Orthorhombic CaAlSi from first principles

The starting structure is a calculated one from the Alexandria database (agm002135448).

How was it computed?
Structure relaxed by r2SCAN in our DFT code. Relaxed separately: PBEsol (our DFT code).

Computing times, on virtual CPUs of a shared AMD EPYC server
Method | k-points | One run
r2SCAN (our DFT code) | 10×10×6 | 49 s on 1 CPU
PBEsol (our DFT code) | 10×10×6 | 36 s on 1 CPU
HLE17 (VASP) | 10×10×6 | not given
revTPSS (VASP) | 10×10×6 | not given
HSE06 (our DFT code) | 8×8×5 | 36 s on 4 CPUs
HISS (our DFT code) | 8×8×5 | 35 s on 4 CPUs
One run is the wall time to compute the 6-atom cell from scratch, at fixed geometry with those k-points, plus any analysis of its bands, orbitals and charges, which differs between methods.

The plasma energy is the unscreened one, from the bands' slopes on the Fermi surface, which was sampled on a fine grid of its own, and not on the k-mesh. It is not the plasmon's energy, which is shifted by transitions between bands. Among metals that have been measured, Drude fits to optical data mostly come within 10% of such values for simple and noble metals. They are up to about 40% lower for transition metals and their compounds, and lower still for strongly correlated ones. The mean over directions is a root mean square. The resistivity is only the part that phonons cause in a perfect, ordered crystal, by the Boltzmann equation with harmonic phonons and no thermal expansion. In tests, half of 74 compounds measured 1.1 to 2 times r2SCAN's value, or 1.2 to 2.1 times PBEsol's, in part from their defects. A quarter measured more, carbides often several times as much, and a few about a third less than was computed. The mean over directions is the inverse of the mean conductivity, and is near a polycrystal's value.

What does the calculation predict?
Property | r2SCAN | PBEsol
Formation energy (eV/atom) | −0.363 | −0.379
Volume per atom (Å³) | 20.79 | 20.34
Resistivity from phonons at 300 K (mean over directions), in μΩ cm | 22.8 | 22.8
Drude plasma energy (mean over directions), in eV | 4.61 | 4.54

It has no band gap in r2SCAN. It has none in HSE06 or HISS either.

What has been measured?
A sample of this composition has been made, with a cell that fits P6/mmm (Lorenz et al., 2003).

What is known of its stability?
At 0 K, r2SCAN finds no imaginary vibration in a supercell of 192 atoms.

Where are the atoms?
Orthorhombic, Cmcm (No. 63), with a = 3.886 Å, b = 11.041 Å, c = 5.816 Å
Al 4a (0, 0, 0)
Si 4c (0, 0.5935, 1/4)
Ca 4c (0, 0.3020, 1/4)